Relaxed structures: FeTi2S2Se2

Hydrostatic pressure was applied to FeTi2S2Se2. The atoms and the lattice relaxed at each pressure.

FeTi2S2Se2 (C2/m), at 5 GPa, relaxed in PBEsol (VASP):
{"group": "C2/m", "cell": {"a": 12.275, "b": 3.319, "c": 5.724, "beta": 115.67}, "sites": [["Fe", "2a", 0, 0, 0], ["S", "4i", 0.1152, 0.5, 0.9602], ["Se", "4i", 0.1051, 0, 0.4522], ["Ti", "4i", 0.2473, 0.5, 0.7529]]}

FeTi2S2Se2 (C2/m), at 10 GPa, relaxed in PBEsol (VASP):
{"group": "C2/m", "cell": {"a": 12.163, "b": 3.28, "c": 5.646, "beta": 115.53}, "sites": [["Fe", "2a", 0, 0, 0], ["S", "4i", 0.1147, 0.5, 0.9585], ["Se", "4i", 0.1038, 0, 0.4532], ["Ti", "4i", 0.2474, 0.5, 0.7526]]}

FeTi2S2Se2 (C2/m), at 20 GPa, relaxed in PBEsol (VASP):
{"group": "C2/m", "cell": {"a": 11.983, "b": 3.215, "c": 5.523, "beta": 115.31}, "sites": [["Fe", "2a", 0, 0, 0], ["S", "4i", 0.1139, 0.5, 0.9556], ["Se", "4i", 0.102, 0, 0.4546], ["Ti", "4i", 0.2478, 0.5, 0.752]]}
